Relaxed structures: Zn3STe2

One point defect at a time was put into Zn3STe2: Te-on-Zn antisite (next to 2 S and 2 Te); Zn interstitial. The perfect cell has 24 atoms. Its lattice was held, and the atoms relaxed.

Zn3STe2 (C222), relaxed in r2SCAN+rVV10:
{"group": "C222", "cell": {"a": 4.2, "b": 6.977, "c": 9.306}, "sites": [["S", "2c", 0, 0.5, 0.5], ["Te", "4k", 0.25, 0.25, 0.1789], ["Zn", "2b", 0, 0.5, 0], ["Zn", "4k", 0.25, 0.25, 0.645]]}

A neutral Te-on-Zn antisite (next to 2 S and 2 Te) in Zn3STe2 (C222), 24-atom cell, relaxed in HSE06:
24
Lattice="4.2449 7.0228 0 -4.2449 7.0228 0 4.2449 0 9.3744" pbc="T T T"
Zn 0.06 3.565 0.013
Zn -0.145 10.684 0.115
Zn 1.954 6.887 0.168
Te -1.104 5.411 1.443
Te 1.055 8.872 1.62
Te 0.98 1.762 1.729
Te 3.184 5.343 1.854
Zn -1.024 8.903 3.223
Zn 0.9 5.331 3.251
Zn 3.131 8.674 3.325
Zn 1.66 11.747 3.52
S 3.694 10.785 4.427
S -1.604 6.958 4.501
S 4.224 3.518 4.712
S 2.081 7.053 4.718
Zn 3.174 5.326 5.993
Te 5.516 8.45 5.993
Zn 1.065 8.83 6.012
Zn 3.206 12.281 6.186
Te 1.088 5.162 7.677
Te 5.239 5.328 7.661
Te 3.026 8.997 7.806
Te 3.29 1.534 7.858
Zn 1.977 7.111 9.238

A neutral Te-on-Zn antisite (next to 2 S and 2 Te) in Zn3STe2 (C222), 24-atom cell, relaxed in PBEsol:
24
Lattice="4.1979 6.9534 0 -4.1979 6.9534 0 4.1979 0 9.2075" pbc="T T T"
Zn 1.903 6.791 0.207
Zn -0.117 10.598 0.156
Te -1.065 5.335 1.385
Te 1.052 8.782 1.612
Te 0.992 1.752 1.688
Te 3.189 5.308 1.881
Zn 0.878 5.282 3.22
Zn -1.024 8.824 3.197
Zn 3.117 8.574 3.283
Zn 1.613 11.692 3.452
S 3.642 10.657 4.344
S -1.564 6.843 4.371
S 4.175 3.49 4.637
S 2.046 6.975 4.644
Zn 3.143 5.269 5.873
Te 5.382 8.427 5.86
Zn 1.029 8.733 5.898
Zn 3.181 12.194 6.061
Te 1.093 5.093 7.541
Te 5.191 5.285 7.513
Te 3.266 1.454 7.726
Te 3.002 8.956 7.66
Zn 1.967 7.044 9.056
Zn 4.216 3.486 9.153

A neutral Te-on-Zn antisite (next to 2 S and 2 Te) in Zn3STe2 (C222), 24-atom cell, relaxed in r2SCAN:
24
Lattice="4.225 7.0142 0 -4.225 7.0142 0 4.225 0 9.3446" pbc="T T T"
Zn 0.059 3.545 0.003
Zn -0.107 10.669 0.125
Zn 1.966 6.875 0.165
Te -1.093 5.385 1.427
Te 1.05 8.843 1.618
Te 0.986 1.756 1.726
Te 3.176 5.328 1.847
Zn 0.892 5.325 3.249
Zn -1.019 8.884 3.228
Zn 3.116 8.68 3.319
Zn 1.635 11.787 3.516
S 3.659 10.772 4.411
S -1.587 6.935 4.473
S 4.201 3.512 4.695
S 2.082 7.044 4.703
Zn 3.159 5.307 5.973
Te 5.435 8.457 5.991
Zn 1.05 8.808 5.977
Zn 3.185 12.282 6.153
Te 1.079 5.16 7.646
Te 5.218 5.32 7.64
Te 3.279 1.534 7.833
Te 3.002 9.003 7.787
Zn 1.986 7.093 9.21

A neutral Te-on-Zn antisite (next to 2 S and 2 Te) in Zn3STe2 (C222), 24-atom cell, relaxed in r2SCAN+rVV10:
24
Lattice="4.2002 6.9769 0 -4.2002 6.9769 0 4.2002 0 9.3061" pbc="T T T"
Zn -0.089 10.616 0.133
Zn 1.955 6.829 0.173
Te -1.074 5.355 1.415
Te 1.049 8.792 1.615
Te 0.984 1.746 1.715
Te 3.175 5.299 1.857
Zn 0.888 5.295 3.25
Zn -1.018 8.846 3.216
Zn 3.103 8.628 3.31
Zn 1.6 11.756 3.488
S -1.572 6.893 4.447
S 3.625 10.71 4.388
S 4.172 3.494 4.681
S 2.067 7.001 4.688
Zn 3.143 5.274 5.947
Te 5.383 8.428 5.956
Zn 1.039 8.758 5.954
Zn 3.166 12.217 6.127
Te 1.079 5.129 7.614
Te 5.19 5.29 7.609
Te 3.255 1.513 7.797
Te 2.987 8.968 7.756
Zn 1.981 7.056 9.169
Zn 4.248 3.514 9.296

A neutral Zn interstitial in Zn3STe2 (C222), 24-atom cell, relaxed in HSE06:
25
Lattice="4.2449 7.0228 0 -4.2449 7.0228 0 4.2449 0 9.3744" pbc="T T T"
Zn -2.07 7.014 0.015
Zn 0.033 10.558 0.078
Te 1.141 8.596 1.398
Te -0.891 5.317 1.547
Te 1.042 1.738 1.693
Te 3.122 5.165 1.792
Zn 1.231 12.325 3.021
Zn -0.954 8.698 3.151
Zn 3.061 8.864 3.233
Zn 1.689 4.9 3.993
S 0.69 10.153 4.218
S 4.054 10.646 4.643
S 2.048 13.991 4.583
S 2.371 7.16 4.728
Zn 3.592 4.406 5.571
Zn 3.054 12.324 5.92
Zn 4.381 7.26 6.005
Zn 1.159 8.72 6.059
Zn 1.52 3.429 6.258
Te 3.15 1.734 7.525
Te 5.232 5.146 7.571
Te 0.735 5.441 7.81
Te 3.157 8.815 7.767
Zn 6.474 6.82 9.228
Zn 4.04 3.372 9.373

A neutral Zn interstitial in Zn3STe2 (C222), 24-atom cell, relaxed in PBEsol:
25
Lattice="4.1979 6.9534 0 -4.1979 6.9534 0 4.1979 0 9.2075" pbc="T T T"
Zn -0.242 3.326 0.02
Zn -2.007 6.963 0.037
Zn 0.108 10.456 0.06
Te 1.125 8.477 1.367
Te -0.839 5.279 1.566
Te 1.024 1.718 1.682
Te 3.103 5.101 1.742
Zn 1.216 12.236 2.984
Zn -0.951 8.665 3.121
Zn 3.006 8.755 3.193
Zn 1.616 4.834 3.871
S 0.71 10.076 4.128
S 6.226 6.927 4.523
S 3.985 10.516 4.572
S 2.303 7.053 4.652
Zn 3.521 4.42 5.421
Zn 3.017 12.205 5.821
Zn 4.319 7.155 5.914
Zn 1.129 8.641 5.949
Zn 1.518 3.379 6.13
Te 3.105 1.704 7.382
Te 5.16 5.052 7.446
Te 3.131 8.75 7.621
Te 0.763 5.42 7.659
Zn 6.429 6.726 9.027

A neutral Zn interstitial in Zn3STe2 (C222), 24-atom cell, relaxed in r2SCAN:
25
Lattice="4.225 7.0142 0 -4.225 7.0142 0 4.225 0 9.3446" pbc="T T T"
Zn -2.065 7.004 0.017
Zn 0.021 10.535 0.072
Te 1.133 8.592 1.402
Te -0.894 5.306 1.541
Te 1.035 1.736 1.685
Te 3.102 5.154 1.781
Zn 1.219 12.3 3.015
Zn -0.95 8.681 3.15
Zn 3.051 8.862 3.23
Zn 1.702 4.896 3.996
S 0.689 10.146 4.217
S 4.048 10.633 4.632
S 2.039 13.965 4.569
S 2.345 7.155 4.704
Zn 3.584 4.422 5.544
Zn 3.047 12.306 5.901
Zn 4.352 7.239 5.975
Zn 1.142 8.703 6.042
Zn 1.546 3.45 6.225
Te 3.129 1.737 7.498
Te 5.206 5.14 7.546
Te 3.14 8.793 7.737
Te 0.736 5.425 7.79
Zn 6.429 6.819 9.2
Zn 4.025 3.371 9.339

A neutral Zn interstitial in Zn3STe2 (C222), 24-atom cell, relaxed in r2SCAN+rVV10:
25
Lattice="4.2002 6.9769 0 -4.2002 6.9769 0 4.2002 0 9.3061" pbc="T T T"
Zn -2.033 6.974 0.028
Zn 0.053 10.488 0.065
Te 1.121 8.536 1.393
Te -0.873 5.278 1.555
Te 1.027 1.725 1.684
Te 3.093 5.127 1.765
Zn 1.214 12.246 3.015
Zn -0.949 8.656 3.149
Zn 3.021 8.804 3.217
Zn 1.659 4.852 3.943
S 0.695 10.1 4.201
S 4.004 10.559 4.619
S 2.036 13.907 4.559
S 2.315 7.097 4.685
Zn 3.546 4.425 5.503
Zn 3.034 12.245 5.89
Zn 4.326 7.21 5.955
Zn 1.129 8.652 6.016
Zn 1.539 3.407 6.185
Te 3.107 1.716 7.469
Te 5.166 5.104 7.519
Te 0.762 5.405 7.747
Te 3.123 8.761 7.706
Zn 6.397 6.774 9.156
Zn 3.991 3.349 9.304
